Relaxed structures: SnGe2Si5

In SnGe2Si5, one Sn atom in 4 was replaced by Ga, Sb or Bi. All runs used one cell of 32 atoms, in which the atoms and the lattice relaxed.

Ga substituting for Sn in SnGe2Si5 (P-42m), 1 in 4, relaxed in r2SCAN (VASP):
{"group": "I-42m", "cell": {"a": 11.223, "c": 11.188}, "sites": [["Ga", "2a", 0, 0, 0], ["Ge", "16j", 0.0009, 0.2479, 0.2478], ["Si", "8i", 0.1236, 0.1236, 0.1204], ["Si", "8i", 0.1317, 0.1317, 0.6286], ["Si", "8i", 0.2481, 0.2481, 0.0009], ["Si", "16j", 0.1313, 0.3682, 0.371], ["Sn", "2b", 0, 0, 0.5], ["Sn", "4c", 0, 0.5, 0]]}

Ga substituting for Sn in SnGe2Si5 (P-42m), 1 in 4, relaxed in PBEsol (GPAW):
{"group": "I-42m", "cell": {"a": 11.231, "c": 11.196}, "sites": [["Ga", "2a", 0, 0, 0], ["Ge", "16j", 0.0011, 0.248, 0.248], ["Si", "8i", 0.1242, 0.1242, 0.1207], ["Si", "8i", 0.1315, 0.1315, 0.6283], ["Si", "8i", 0.2483, 0.2483, 0.001], ["Si", "16j", 0.1313, 0.3684, 0.3714], ["Sn", "2b", 0, 0, 0.5], ["Sn", "4c", 0, 0.5, 0]]}

Sb substituting for Sn in SnGe2Si5 (P-42m), 1 in 4, relaxed in r2SCAN (VASP):
{"group": "I-42m", "cell": {"a": 11.277, "c": 11.221}, "sites": [["Ge", "16j", 0.0016, 0.2502, 0.7498], ["Sb", "2a", 0, 0, 0], ["Si", "8i", 0.1315, 0.1315, 0.6276], ["Si", "8i", 0.133, 0.133, 0.13], ["Si", "8i", 0.2498, 0.2498, 0.4985], ["Si", "16j", 0.1308, 0.3684, 0.3716], ["Sn", "2b", 0, 0, 0.5], ["Sn", "4c", 0, 0.5, 0]]}

Sb substituting for Sn in SnGe2Si5 (P-42m), 1 in 4, relaxed in PBEsol (GPAW):
{"group": "I-42m", "cell": {"a": 11.273, "c": 11.226}, "sites": [["Ge", "16j", 0.0016, 0.2501, 0.7498], ["Sb", "2a", 0, 0, 0], ["Si", "8i", 0.1316, 0.1316, 0.6273], ["Si", "8i", 0.1329, 0.1329, 0.1297], ["Si", "8i", 0.2499, 0.2499, 0.4984], ["Si", "16j", 0.1307, 0.3684, 0.3718], ["Sn", "2b", 0, 0, 0.5], ["Sn", "4c", 0, 0.5, 0]]}

Bi substituting for Sn in SnGe2Si5 (P-42m), 1 in 4, spin-polarized, relaxed in r2SCAN (VASP):
{"group": "I-42m", "cell": {"a": 11.301, "c": 11.25}, "sites": [["Bi", "2a", 0, 0, 0], ["Ge", "16j", 0.0013, 0.2509, 0.7491], ["Si", "8i", 0.1311, 0.1311, 0.6279], ["Si", "8i", 0.1364, 0.1364, 0.1334], ["Si", "8i", 0.249, 0.249, 0.4988], ["Si", "16j", 0.1309, 0.3688, 0.3719], ["Sn", "2b", 0, 0, 0.5], ["Sn", "4c", 0, 0.5, 0]]}

Bi substituting for Sn in SnGe2Si5 (P-42m), 1 in 4, spin-polarized, relaxed in PBEsol (GPAW):
{"group": "I-42m", "cell": {"a": 11.301, "c": 11.251}, "sites": [["Bi", "2a", 0, 0, 0], ["Ge", "16j", 0.0015, 0.251, 0.7491], ["Si", "8i", 0.1311, 0.1311, 0.6276], ["Si", "8i", 0.1365, 0.1365, 0.1333], ["Si", "8i", 0.249, 0.249, 0.4986], ["Si", "16j", 0.1308, 0.3688, 0.3721], ["Sn", "2b", 0, 0, 0.5], ["Sn", "4c", 0, 0.5, 0]]}
